Relaxed structures: GeSb2SeTe3

Biaxial strain was applied to GeSb2SeTe3 in the (0001) plane. Positive strain is tensile. Indices refer to the conventional cell of the ordered crystal (R3m). The atoms and the rest of the lattice relaxed, so that the only stress is the imposed one.

GeSb2SeTe3 (R3m), unstable to distortion according to a learned potential, relaxed in rev-vdW-DF2 (VASP):
{"group": "R3m", "cell": {"a": 4.231, "c": 39.112}, "sites": [["Ge", "3a", 0, 0, 0.9966], ["Sb", "3a", 0, 0, 0.143], ["Sb", "3a", 0, 0, 0.8611], ["Se", "3a", 0, 0, 0.5658], ["Te", "3a", 0, 0, 0.2916], ["Te", "3a", 0, 0, 0.4298], ["Te", "3a", 0, 0, 0.7121]]}

GeSb2SeTe3 (R3m), -1.6% biaxial strain in the (0001) plane, relaxed in rev-vdW-DF2 (VASP):
{"group": "R3m", "cell": {"a": 4.162, "c": 39.838}, "sites": [["Ge", "3a", 0, 0, 0.0031], ["Sb", "3a", 0, 0, 0.1393], ["Sb", "3a", 0, 0, 0.8571], ["Se", "3a", 0, 0, 0.4344], ["Te", "3a", 0, 0, 0.2879], ["Te", "3a", 0, 0, 0.5704], ["Te", "3a", 0, 0, 0.7079]]}

GeSb2SeTe3 (R3m), -0.8% biaxial strain in the (0001) plane, relaxed in rev-vdW-DF2 (VASP):
{"group": "R3m", "cell": {"a": 4.196, "c": 39.48}, "sites": [["Ge", "3a", 0, 0, 0.9968], ["Sb", "3a", 0, 0, 0.143], ["Sb", "3a", 0, 0, 0.8609], ["Se", "3a", 0, 0, 0.5657], ["Te", "3a", 0, 0, 0.2918], ["Te", "3a", 0, 0, 0.4297], ["Te", "3a", 0, 0, 0.7121]]}

GeSb2SeTe3 (R3m), +0.8% biaxial strain in the (0001) plane, relaxed in rev-vdW-DF2 (VASP):
{"group": "R3m", "cell": {"a": 4.264, "c": 38.771}, "sites": [["Ge", "3a", 0, 0, 0.9964], ["Sb", "3a", 0, 0, 0.1432], ["Sb", "3a", 0, 0, 0.8613], ["Se", "3a", 0, 0, 0.566], ["Te", "3a", 0, 0, 0.2914], ["Te", "3a", 0, 0, 0.4299], ["Te", "3a", 0, 0, 0.7119]]}

GeSb2SeTe3 (R3m), +1.6% biaxial strain in the (0001) plane, relaxed in rev-vdW-DF2 (VASP):
{"group": "R3m", "cell": {"a": 4.298, "c": 38.403}, "sites": [["Ge", "3a", 0, 0, 0.0038], ["Sb", "3a", 0, 0, 0.1385], ["Sb", "3a", 0, 0, 0.8567], ["Se", "3a", 0, 0, 0.4339], ["Te", "3a", 0, 0, 0.2882], ["Te", "3a", 0, 0, 0.5701], ["Te", "3a", 0, 0, 0.7089]]}

GeSb2SeTe3 (R3m), +1.6% biaxial strain in the (0001) plane, other dimensions held, relaxed in rev-vdW-DF2 (VASP):
{"group": "R3m", "cell": {"a": 4.298, "c": 39.122}, "sites": [["Ge", "3a", 0, 0, 0.0036], ["Sb", "3a", 0, 0, 0.139], ["Sb", "3a", 0, 0, 0.8572], ["Se", "3a", 0, 0, 0.4351], ["Te", "3a", 0, 0, 0.2871], ["Te", "3a", 0, 0, 0.5699], ["Te", "3a", 0, 0, 0.708]]}
